Hexagonal HoNi3Ga2 from first principles

The starting structure is Materials Project mp-1224460.

Method
VASP relaxed the atoms and the lattice in PBE, with PBE PAW potentials (Ni_pv, Ga_d, Ho_3), a 520 eV cutoff, Gaussian smearing of 0.1 eV and 4×4×7 k-points along the computed cell's own vectors. The spins are collinear and spin–orbit coupling is left out, so no moment has an orbital part. An atom's moment is the part within a sphere round it, so the atoms' moments needn't add up to the cell's.

Computing times, on virtual CPUs of a shared server
Method | k-points | Work | Runs | Total CPU time
PBE (VASP) | 4×4×7 | 1 cell of 18 atoms, relaxed | 4 | 3.1 h
A total includes any relaxation, mostly from another method's geometry, and further runs for band edges, spin states, other properties or references, whose cells and meshes can differ.

The 4f electrons of Ho are frozen in the core, as in Ho³⁺, so no computed moment includes theirs. By Hund's rules the free ion has 10 μB, from spin and orbit together, and a crystal's field can lower that. The PBE formation energy is against the pure elements, each relaxed by the same method, and has no fitted corrections. In a test on known compounds, such values lay typically 0.05 eV per atom from measured enthalpies, and over 0.18 in one case of ten. It doesn't show whether the crystal is stable against other compounds.

Results
Net spin moment of the 18-atom cell, without the 4f electrons of Ho: PBE gives 0.00 μB
Formation energy: PBE gives −0.560 eV/atom
Volume: PBE gives 14.99 Å³ per atom

In PBE the state given has no atom with a moment of 0.1 μB or more, and no gap or one of under 0.1 eV. Its spins started with sizes of 1.5 μB on Ni. The crystal was first relaxed from a start with parallel spins, and two other patterns of signs were then tried at that geometry. Both ended with much the same moments as the first. An order that wasn't tried may lie lower. The relaxation kept the symmetry of the atoms and their starting spins. Any distortions of under 0.02 Å were then averaged out.

Structure
The crystal is hexagonal (P-62m). Its 18-atom cell in POSCAR format:
HoNi3Ga2
1.0
8.7518 0 0
-4.3759 7.5793 0
0 0 4.0688
Ni Ga Ho
9 6 3
Direct
0.8269 0.201 0
0.799 0.6259 0
0.3741 0.1731 0
0.201 0.8269 0
0.6259 0.799 0
0.1731 0.3741 0
0.2918 0.2918 0.5
0.7082 0 0.5
0 0.7082 0.5
0.4793 0.4793 0
0.5207 0 0
0 0.5207 0
0.7285 0.7285 0.5
0.2715 0 0.5
0 0.2715 0.5
0.6667 0.3333 0.5
0.3333 0.6667 0.5
0 0 0

Spin moments in μB, without the 4f electrons of Ho, in the same order of atoms:
PBE: 0.00 0.00 0.00 0.00 0.00 0.00 0.00 0.00 0.00 0.00 0.00 0.00 0.00 0.00 0.00 0.00 0.00 0.00